Relaxed structures: In2GaSbAs2

In In2GaSbAs2, one Ga atom in 6 (next to 3 As and 1 Sb) was replaced by Si, Ge or Hg. All runs used one cell of 36 atoms, in which the atoms and the lattice relaxed.

Si substituting for Ga (next to 3 As and 1 Sb) in In2GaSbAs2 (P3m1), 1 in 6, spin-polarized, relaxed in r2SCAN:
{"group": "P31m", "cell": {"a": 7.511, "c": 21.198}, "sites": [["As", "1a", 0, 0, 0.9995], ["As", "2b", "1/3", "2/3", 0.0001], ["As", "3c", 0, 0.3209, 0.6665], ["As", "3c", 0, 0.3335, 0.1662], ["As", "3c", 0, 0.6636, 0.8337], ["Ga", "2b", "1/3", "2/3", 0.6342], ["Ga", "3c", 0, 0.3339, 0.2818], ["In", "1a", 0, 0, 0.1245], ["In", "2b", "1/3", "2/3", 0.1247], ["In", "3c", 0, 0.329, 0.7929], ["In", "3c", 0, 0.6659, 0.9587], ["In", "3c", 0, 0.6663, 0.4568], ["Sb", "1a", 0, 0, 0.5126], ["Sb", "2b", "1/3", "2/3", 0.5097], ["Sb", "3c", 0, 0.6679, 0.3239], ["Si", "1a", 0, 0, 0.6349]]}

Si substituting for Ga (next to 3 As and 1 Sb) in In2GaSbAs2 (P3m1), 1 in 6, spin-polarized, relaxed in PBE:
{"group": "P31m", "cell": {"a": 7.608, "c": 21.45}, "sites": [["As", "1a", 0, 0, 0.9996], ["As", "2b", "1/3", "2/3", 0.0002], ["As", "3c", 0, 0.3191, 0.6666], ["As", "3c", 0, 0.3335, 0.1662], ["As", "3c", 0, 0.6631, 0.8339], ["Ga", "2b", "1/3", "2/3", 0.6336], ["Ga", "3c", 0, 0.3339, 0.2819], ["In", "1a", 0, 0, 0.1246], ["In", "2b", "1/3", "2/3", 0.1249], ["In", "3c", 0, 0.3281, 0.793], ["In", "3c", 0, 0.6658, 0.9589], ["In", "3c", 0, 0.6667, 0.4566], ["Sb", "1a", 0, 0, 0.5128], ["Sb", "2b", "1/3", "2/3", 0.509], ["Sb", "3c", 0, 0.668, 0.3238], ["Si", "1a", 0, 0, 0.6348]]}

Ge substituting for Ga (next to 3 As and 1 Sb) in In2GaSbAs2 (P3m1), 1 in 6, spin-polarized, relaxed in r2SCAN:
{"group": "P31m", "cell": {"a": 7.524, "c": 21.219}, "sites": [["As", "1a", 0, 0, 0.0004], ["As", "2b", "1/3", "2/3", 0.9999], ["As", "3c", 0, 0.3337, 0.1659], ["As", "3c", 0, 0.3426, 0.6677], ["As", "3c", 0, 0.6673, 0.8342], ["Ga", "2b", "1/3", "2/3", 0.6333], ["Ga", "3c", 0, 0.3338, 0.2815], ["Ge", "1a", 0, 0, 0.6369], ["In", "1a", 0, 0, 0.1249], ["In", "2b", "1/3", "2/3", 0.1245], ["In", "3c", 0, 0.3341, 0.7936], ["In", "3c", 0, 0.6664, 0.4561], ["In", "3c", 0, 0.6671, 0.9591], ["Sb", "1a", 0, 0, 0.5106], ["Sb", "2b", "1/3", "2/3", 0.5089], ["Sb", "3c", 0, 0.6675, 0.3233]]}

Ge substituting for Ga (next to 3 As and 1 Sb) in In2GaSbAs2 (P3m1), 1 in 6, spin-polarized, relaxed in PBE:
{"group": "P31m", "cell": {"a": 7.619, "c": 21.48}, "sites": [["As", "1a", 0, 0, 0.0004], ["As", "2b", "1/3", "2/3", 0.9999], ["As", "3c", 0, 0.3338, 0.166], ["As", "3c", 0, 0.3419, 0.6677], ["As", "3c", 0, 0.6672, 0.8342], ["Ga", "2b", "1/3", "2/3", 0.6332], ["Ga", "3c", 0, 0.3337, 0.2817], ["Ge", "1a", 0, 0, 0.6365], ["In", "1a", 0, 0, 0.1249], ["In", "2b", "1/3", "2/3", 0.1245], ["In", "3c", 0, 0.334, 0.7934], ["In", "3c", 0, 0.6663, 0.4561], ["In", "3c", 0, 0.667, 0.959], ["Sb", "1a", 0, 0, 0.5102], ["Sb", "2b", "1/3", "2/3", 0.5088], ["Sb", "3c", 0, 0.6674, 0.3235]]}

Hg substituting for Ga (next to 3 As and 1 Sb) in In2GaSbAs2 (P3m1), 1 in 6, relaxed in r2SCAN:
{"group": "P31m", "cell": {"a": 7.509, "c": 21.271}, "sites": [["As", "1a", 0, 0, 0.0002], ["As", "2b", "1/3", "2/3", 0.9995], ["As", "3c", 0, 0.3332, 0.1651], ["As", "3c", 0, 0.3508, 0.6687], ["As", "3c", 0, 0.6695, 0.8345], ["Ga", "2b", "1/3", "2/3", 0.639], ["Ga", "3c", 0, 0.3326, 0.2804], ["Hg", "1a", 0, 0, 0.6405], ["In", "1a", 0, 0, 0.1239], ["In", "2b", "1/3", "2/3", 0.1236], ["In", "3c", 0, 0.3369, 0.7928], ["In", "3c", 0, 0.6655, 0.4548], ["In", "3c", 0, 0.6675, 0.9583], ["Sb", "1a", 0, 0, 0.5076], ["Sb", "2b", "1/3", "2/3", 0.5116], ["Sb", "3c", 0, 0.6655, 0.3223]]}

Hg substituting for Ga (next to 3 As and 1 Sb) in In2GaSbAs2 (P3m1), 1 in 6, relaxed in PBE:
{"group": "P31m", "cell": {"a": 7.61, "c": 21.54}, "sites": [["As", "1a", 0, 0, 0], ["As", "2b", "1/3", "2/3", 0.9994], ["As", "3c", 0, 0.3332, 0.1649], ["As", "3c", 0, 0.3495, 0.6688], ["As", "3c", 0, 0.6695, 0.8345], ["Ga", "2b", "1/3", "2/3", 0.6393], ["Ga", "3c", 0, 0.3327, 0.2805], ["Hg", "1a", 0, 0, 0.6402], ["In", "1a", 0, 0, 0.1239], ["In", "2b", "1/3", "2/3", 0.1236], ["In", "3c", 0, 0.337, 0.793], ["In", "3c", 0, 0.6654, 0.4548], ["In", "3c", 0, 0.6674, 0.9584], ["Sb", "1a", 0, 0, 0.5071], ["Sb", "2b", "1/3", "2/3", 0.5114], ["Sb", "3c", 0, 0.6656, 0.3223]]}
